Computed properties of SnC9Si6 (P3m1)

This crystal was built from SnGe9Si6 (P3m1; itself made from Ge by substitution) by replacing Ge by C.

Method
Structure relaxed by PBE in the program VASP. Relaxed separately: the machine-learned potential PET-MAD-S 1.6.

Computing times, on virtual CPUs of a shared server
Method | k-points | One run
PBE (VASP) | 12×12×2 | 5.4 min on 1 CPU
PET-MAD-S 1.6 | n/a | under 1 s on 1 CPU
One run is the wall time to compute the 16-atom cell from scratch, at fixed geometry with those k-points, plus any analysis of its bands, orbitals and charges, which differs between methods.

An atom moved by 1.4 Å as the cell relaxed, so its bonds may not be those that it was built with. A machine-learned potential finds that this structure, once disturbed, distorts and gains at least 24 meV per atom. The density of states is a broadened average over interpolated bands, and can be 20% or more from the value at the Fermi level itself. The formation energy's elemental references include diamond-cubic C.

Properties
Property | PBE | PET-MAD-S 1.6
Formation energy (eV/atom) | 0.464 | 0.468
Volume per atom (Å³) | 10.85 | 10.64
Bulk modulus (GPa) | n/a | 167
Density of states within 0.4 eV of E_F (states/eV per atom) | 0.14 | n/a

It has no band gap in PBE.

Stability
At 0 K, PET-MAD-S 1.6 finds it unstable, with imaginary vibration in a supercell of 64 atoms (down to 185i cm⁻¹). In PBE it is unstable against its elements.

Structure
The crystal is trigonal (P3m1). Its primitive cell in extended XYZ format, in Å:
16
Lattice="0 2.5779 1.4883 0 -2.5779 1.4883 22.6226 0 0" pbc="T T T"
Si 16.653 0 0
Si 19.2 0.859 1.488
Si 14.099 -0.859 1.488
Si 3.335 0 0
Si 11.539 0 0
Si 9.566 0.859 1.488
C 18.534 0 0
C 13.435 0 0
C 21.635 0 0
C 15.987 -0.859 1.488
C 21.114 0.859 1.488
C 5.165 0 0
C 0.519 0 0
C 2.621 -0.859 1.488
C 1.072 -0.859 1.488
Sn 6.505 0.859 1.488